Computed properties of NbV2C2 (R-3m)

NbV2C2 was built from TiV2C2 (R-3m) by replacing Ti by Hf, then replacing Hf by Nb.

How was it computed?
r2SCAN: meta-GGA DFT (our DFT code), gave the structure
HSE06: hybrid DFT (our DFT code), relaxed for itself
PBEsol: plane-wave DFT (our DFT code), relaxed for itself

Computing times, on virtual CPUs of a shared AMD EPYC server
Method | k-points | One run
r2SCAN (our DFT code) | 15×15×15 | 58 s on 1 CPU
PBEsol (our DFT code) | 15×15×15 | 44 s on 1 CPU
r2SCAN+SOC (our DFT code) | 15×15×15 | 78 s on 2 CPUs
r2SCAN-L (VASP) | 15×15×15 | not given
HSE06 (our DFT code) | 12×12×12 | 32 s on 8 CPUs
RPA@r2SCAN (VASP) | n/a | not given
One run is the wall time to compute the 5-atom cell from scratch, at fixed geometry with those k-points, plus any analysis of its bands, orbitals and charges, which differs between methods. The RPA's time for a cell covers about twenty starts of its program, on the primitive cell and several k-meshes, which count as one run.

The formation energy's elemental references include diamond-cubic C. HSE06 tends to make a metal's bands too wide and its moments too large, so a GGA is often nearer to measurement. The density of states is a broadened average over interpolated bands, and can be 20% or more from the value at the Fermi level itself.

What does the calculation predict?
Property | r2SCAN | HSE06 | PBEsol
Formation energy (eV/atom) | −0.619 | −0.648 | −0.561
Volume per atom (Å³) | 11.12 | 10.87 | 10.91
Bulk modulus (GPa) | n/a | 265 | 247
Density of states at E_F (states/eV per atom) | 0.50 | 0.36 | 0.52
Shear modulus (GPa) | n/a | 148 | 137
Debye temperature from elasticity (K) | n/a | 702 | 678

It has no band gap in r2SCAN, and the states at the Fermi level are mainly V d. It has none in HSE06 either.

What is known of its stability?
At 0 K, r2SCAN finds no imaginary vibration at the zone centre. The RPA's numerical error is about 5 meV per atom in a crystal with a clear gap and 15 in one without, or at times three times that, so it doesn't resolve smaller differences. In RPA@r2SCAN (VASP), at the r2SCAN geometry, this crystal's formation energy from the elements is −0.550 eV/atom.

Where are the atoms?
The crystal is trigonal (R-3m). Its primitive cell in JSON:
{"lattice_angstrom": [[-1.511, 2.6171, 0.0], [1.511, 2.6171, 0.0], [-1.511, -0.8724, -7.0331]], "species": ["C", "C", "Nb", "V", "V"], "fractional": [[0.3995, 0.2011, 0.8016], [0.6005, 0.7989, 0.1984], [0.0, 0.0, 0.0], [0.2195, 0.5609, 0.3414], [0.7805, 0.439, 0.6586]]}